Relaxed structures: WReSe2Te2

In WReSe2Te2, every Re atom was replaced by Nb, Mo, Ta or Pt. Each began in the structure of WReSe2Te2, and the atoms and the lattice relaxed within its symmetry.

WReSe2Te2 (P3m1), unstable to distortion according to a learned potential, relaxed in PBE+D3(BJ) (VASP):
{"group": "P3m1", "cell": {"a": 3.367, "c": 13.279}, "sites": [["Re", "1c", "2/3", "1/3", 0.2678], ["Se", "1a", 0, 0, 0.3863], ["Se", "1c", "2/3", "1/3", 0.6113], ["Te", "1a", 0, 0, 0.1218], ["Te", "1c", "2/3", "1/3", 0.8778], ["W", "1a", 0, 0, 0.7349]]}

WTaSe2Te2 (P3m1), relaxed in PBE+D3(BJ) (VASP):
{"group": "P3m1", "cell": {"a": 3.457, "c": 13.218}, "sites": [["Se", "1a", 0, 0, 0.3895], ["Se", "1c", "2/3", "1/3", 0.614], ["Ta", "1c", "2/3", "1/3", 0.2658], ["Te", "1a", 0, 0, 0.1193], ["Te", "1c", "2/3", "1/3", 0.8761], ["W", "1a", 0, 0, 0.7353]]}

WPtSe2Te2 (P3m1), relaxed in PBE+D3(BJ) (VASP):
{"group": "P3m1", "cell": {"a": 3.466, "c": 12.919}, "sites": [["Pt", "1c", "2/3", "1/3", 0.2707], ["Se", "1a", 0, 0, 0.39], ["Se", "1c", "2/3", "1/3", 0.6069], ["Te", "1a", 0, 0, 0.1265], ["Te", "1c", "2/3", "1/3", 0.8747], ["W", "1a", 0, 0, 0.7311]]}
